Relaxed structures: CoNi2Sn4

Films of CoNi2Sn4 with (110) faces were cut to different thicknesses. Each has the bulk's composition, and bare surfaces. Indices refer to the conventional cell of the ordered crystal (C2/m). The in-plane lattice was held at the bulk's, and all atoms relaxed.

The (110) surface of CoNi2Sn4 (C2/m), 3.8 Å film, spin-polarized, relaxed in r2SCAN:
7
Lattice="5.2175 0.0047 0 -1.6008 6.2229 0 0 0 16.2294" pbc="T T F"
Sn 2.711 0.699 6.606
Sn 3.752 3.424 7.24
Ni 1.166 3.381 7.97
Co 0.001 1.295 8.115
Ni 2.453 5.436 8.259
Sn -0.133 5.392 8.989
Sn 2.509 1.894 9.623

The (110) surface of CoNi2Sn4 (C2/m), 3.8 Å film, spin-polarized, relaxed in PBEsol:
7
Lattice="5.1982 0 0 -1.6005 6.1883 0 0 0 16.2294" pbc="T T F"
Sn 2.286 0.884 6.615
Sn 3.76 3.399 7.24
Co 0 1.287 8.115
Ni 1.234 3.26 8.107
Ni 2.363 5.502 8.122
Sn -0.162 5.363 8.989
Sn 2.912 1.69 9.614

The (110) surface of CoNi2Sn4 (C2/m), 11.3 Å film, relaxed in r2SCAN:
21
Lattice="5.2175 0.0047 0 -1.6008 6.2229 0 0 0 23.7852" pbc="T T F"
Sn 2.216 5.916 6.576
Sn 3.589 3.135 7.361
Ni 0.981 3.716 7.402
Co -0.102 1.306 8.067
Sn -0.139 5.667 8.639
Ni 2.533 5.082 9.03
Sn 1.33 2.745 9.705
Sn 3.848 1.152 10.257
Ni 1.035 5.033 11.077
Sn 3.706 4.469 11.247
Co 0.002 2.589 11.893
Sn 1.517 0.714 12.538
Ni 4.187 0.15 12.708
Sn 1.374 4.031 13.528
Sn 3.892 2.438 14.08
Ni 2.689 0.101 14.756
Sn -1.457 5.734 15.146
Co 0.107 3.872 15.718
Ni 4.241 1.467 16.383
Sn 1.634 2.048 16.424
Sn 1.405 5.489 17.209

The (110) surface of CoNi2Sn4 (C2/m), 11.3 Å film, relaxed in PBEsol:
21
Lattice="5.1982 0 0 -1.6005 6.1883 0 0 0 23.7852" pbc="T T F"
Sn 2.197 5.9 6.612
Sn 3.559 3.1 7.4
Ni 0.978 3.676 7.422
Co -0.066 1.312 8.065
Sn -0.131 5.633 8.672
Ni 2.529 5.042 9.042
Sn 1.329 2.724 9.73
Sn 3.848 1.14 10.251
Ni 1.03 4.998 11.086
Sn 3.68 4.43 11.264
Co 0 2.574 11.893
Sn 1.518 0.718 12.522
Ni 4.168 0.15 12.699
Sn 1.35 4.008 13.534
Sn 3.87 2.424 14.055
Ni 2.67 0.106 14.743
Sn -1.469 5.704 15.113
Co 0.066 3.836 15.72
Ni 4.22 1.472 16.363
Sn 1.639 2.048 16.385
Sn 1.401 5.436 17.174
